Relaxed structures: TlBiSe2

Hydrostatic pressure was applied to TlBiSe2. The atoms and the lattice relaxed at each pressure.

TlBiSe2 (R-3m), relaxed in LAK (VASP):
{"group": "R-3m", "cell": {"a": 4.373, "c": 23.506}, "sites": [["Bi", "3a", 0, 0, 0], ["Se", "6c", 0, 0, 0.2631], ["Tl", "3b", 0, 0, 0.5]]}

TlBiSe2 (R-3m), at 1.5 GPa, relaxed in r2SCAN (VASP):
{"group": "R-3m", "cell": {"a": 4.236, "c": 22.493}, "sites": [["Bi", "3a", 0, 0, 0], ["Se", "6c", 0, 0, 0.26], ["Tl", "3b", 0, 0, 0.5]]}

TlBiSe2 (R-3m), at 1.5 GPa, relaxed in LAK (VASP):
{"group": "R-3m", "cell": {"a": 4.324, "c": 23.158}, "sites": [["Bi", "3a", 0, 0, 0], ["Se", "6c", 0, 0, 0.262], ["Tl", "3b", 0, 0, 0.5]]}

TlBiSe2 (R-3m), at 3 GPa, relaxed in r2SCAN (VASP):
{"group": "R-3m", "cell": {"a": 4.201, "c": 22.199}, "sites": [["Bi", "3a", 0, 0, 0], ["Se", "6c", 0, 0, 0.2591], ["Tl", "3b", 0, 0, 0.5]]}

TlBiSe2 (R-3m), at 3 GPa, relaxed in LAK (VASP):
{"group": "R-3m", "cell": {"a": 4.282, "c": 22.864}, "sites": [["Bi", "3a", 0, 0, 0], ["Se", "6c", 0, 0, 0.2611], ["Tl", "3b", 0, 0, 0.5]]}

TlBiSe2 (R-3m), at 6 GPa, relaxed in r2SCAN (VASP):
{"group": "R-3m", "cell": {"a": 4.143, "c": 21.698}, "sites": [["Bi", "3a", 0, 0, 0], ["Se", "6c", 0, 0, 0.2574], ["Tl", "3b", 0, 0, 0.5]]}

TlBiSe2 (R-3m), at 6 GPa, relaxed in LAK (VASP):
{"group": "R-3m", "cell": {"a": 4.214, "c": 22.377}, "sites": [["Bi", "3a", 0, 0, 0], ["Se", "6c", 0, 0, 0.2596], ["Tl", "3b", 0, 0, 0.5]]}
